Relaxed structures: Cu2InAlO4

In Cu2InAlO4, one Cu atom in 8 was replaced by Mg or Cd. All runs used one cell of 32 atoms, in which the atoms and the lattice relaxed.

Mg substituting for Cu in Cu2InAlO4 (P-3m1), 1 in 8, spin-polarized, relaxed in PBEsol (Quantum ESPRESSO):
{"group": "P3m1", "cell": {"a": 6.132, "c": 11.633}, "sites": [["Al", "1c", "2/3", "1/3", 0.001], ["Al", "3d", 0.1664, 0.3329, 0.0035], ["Cu", "1b", "1/3", "2/3", 0.2369], ["Cu", "3d", 0.0083, 0.5041, 0.7626], ["Cu", "3d", 0.3442, 0.1721, 0.2384], ["In", "1c", "2/3", "1/3", 0.5038], ["In", "3d", 0.1672, 0.3345, 0.4957], ["Mg", "1a", 0, 0, 0.7593], ["O", "1a", 0, 0, 0.597], ["O", "1a", 0, 0, 0.9242], ["O", "1b", "1/3", "2/3", 0.078], ["O", "1b", "1/3", "2/3", 0.394], ["O", "3d", 0.0001, 0.5001, 0.9217], ["O", "3d", 0.0042, 0.5021, 0.605], ["O", "3d", 0.3354, 0.1677, 0.0788], ["O", "3d", 0.3384, 0.1692, 0.3962]]}

Cd substituting for Cu in Cu2InAlO4 (P-3m1), 1 in 8, relaxed in PBEsol (Quantum ESPRESSO):
32
Lattice="6.1263 -0.0002 0.0001 -3.0633 5.3251 -0.0245 0.0002 -0.0537 11.697" pbc="T T T"
Al 1.518 2.661 0.045
Al 4.581 2.656 0.013
Al 3.052 0.004 0.08
Al 6.11 0.004 0.08
O -0.044 1.793 0.947
O 3.079 1.793 0.947
O -1.545 4.403 0.931
O 1.518 4.444 0.909
Cu -0.116 1.835 2.797
Cu 3.152 1.835 2.797
Cu -1.546 4.334 2.788
Cu 1.519 4.462 2.751
O -0.06 1.817 4.632
O 3.097 1.817 4.632
O -1.545 4.397 4.628
O 1.518 4.465 4.576
In 1.518 2.708 5.747
In -0.022 0.021 5.772
In 3.058 0.021 5.772
In -1.545 2.679 5.936
O 1.518 0.946 6.874
O 4.581 0.868 7.076
O 0.021 3.596 7.062
O 3.015 3.596 7.062
Cd 1.519 0.338 8.87
Cu 4.582 0.78 8.926
Cu 0.071 3.528 8.914
Cu 2.966 3.529 8.914
O 4.581 0.824 10.791
O 0 3.48 10.779
O 3.037 3.48 10.779
O 1.518 0.837 10.935
